Hexagonal RuAl5Cu2 from first principles

RuAl5Cu2 was modelled from RuCo5Cu2 (P-6m2; itself made from Co by substitution) by replacing Co by Al.

We optimised the atoms and lattice with plane-wave PBEsol in Quantum ESPRESSO, keeping the symmetry. For comparison we relaxed it with the machine-learned potential PET-OMat-S.

Computing times, on virtual CPUs of a shared AMD EPYC server
Method | k-points | One run
PBEsol (Quantum ESPRESSO) | 15×15×2 | 2.5 min on 8 CPUs
r2SCAN (VASP) | 15×15×2 | not given
PET-OMat-S | n/a | under 1 s on 1 CPU
One run is the wall time to compute the 8-atom cell from scratch, at fixed geometry with those k-points, plus any analysis of its bands, orbitals and charges, which differs between methods.

The density of states is a broadened average over interpolated bands, and can be 20% or more from the value at the Fermi level itself.

The crystal is hexagonal (P-6m2). Its primitive cell in POSCAR format:
RuAl5Cu2
1.0
1.3718 0 2.376
1.3718 0 -2.376
0 17.5948 0
Al Cu Ru
5 2 1
Direct
0.3333 0.6667 0.8646
0.6667 0.3333 0
0.3333 0.6667 0.1354
0.6667 0.3333 0.2684
0.6667 0.3333 0.7316
0.3333 0.6667 0.3816
0.3333 0.6667 0.6184
0.6667 0.3333 0.5

At 0 K, PET-OMat-S finds no imaginary vibration at the zone centre. In PBEsol it is unstable against its elements.

Formation energy (eV/atom): PBEsol gives 0.105, PET-OMat-S gives 0.086
Volume per atom (Å³): PBEsol gives 14.34, PET-OMat-S gives 14.73
Bulk modulus (GPa): PET-OMat-S gives 103
Density of states at E_F (states/eV per atom): PBEsol gives 0.60

It has no band gap in PBEsol.